Relaxed structures: LiNbO2

In strained LiNbO2, one Nb atom in 8 was replaced by Ti or Zr. All runs used one cell of 32 atoms, in which the atoms and the lattice normal to the strained plane relaxed.

LiNbO2 (P63/mmc), under +1% of biaxial strain in the (0001) plane, relaxed in PBE (VASP):
{"group": "P6_3/mmc", "cell": {"a": 2.948, "c": 10.489}, "sites": [["Li", "2a", 0, 0, 0], ["Nb", "2d", "1/3", "2/3", 0.75], ["O", "4f", "1/3", "2/3", 0.1241]]}

Ti substituting for Nb in LiNbO2 (P63/mmc), under +1% of biaxial strain in the (0001) plane, 1 in 8, spin-polarized, relaxed in PBE (VASP):
{"group": "P-6m2", "cell": {"a": 5.897, "c": 10.423}, "sites": [["Li", "2h", "1/3", "2/3", 0.2513], ["Li", "6n", 0.3302, 0.1651, 0.2532], ["Nb", "1e", "2/3", "1/3", 0], ["Nb", "3j", 0.1667, 0.3334, 0], ["Nb", "3k", 0.0019, 0.501, 0.5], ["O", "2g", 0, 0, 0.1262], ["O", "2i", "2/3", "1/3", 0.3744], ["O", "6n", 0.0003, 0.5002, 0.1262], ["O", "6n", 0.1652, 0.3304, 0.3771], ["Ti", "1b", 0, 0, 0.5]]}

Zr substituting for Nb in LiNbO2 (P63/mmc), under +1% of biaxial strain in the (0001) plane, 1 in 8, spin-polarized, relaxed in PBE (VASP):
{"group": "P-6m2", "cell": {"a": 5.897, "c": 10.494}, "sites": [["Li", "2h", "1/3", "2/3", 0.2536], ["Li", "6n", 0.3345, 0.1672, 0.251], ["Nb", "1e", "2/3", "1/3", 0], ["Nb", "3j", 0.1667, 0.3334, 0], ["Nb", "3k", 0.0007, 0.5004, 0.5], ["O", "2g", 0, 0, 0.1253], ["O", "2i", "2/3", "1/3", 0.3745], ["O", "6n", 0.1697, 0.3394, 0.3731], ["O", "6n", 0.5002, 0.0004, 0.1251], ["Zr", "1b", 0, 0, 0.5]]}
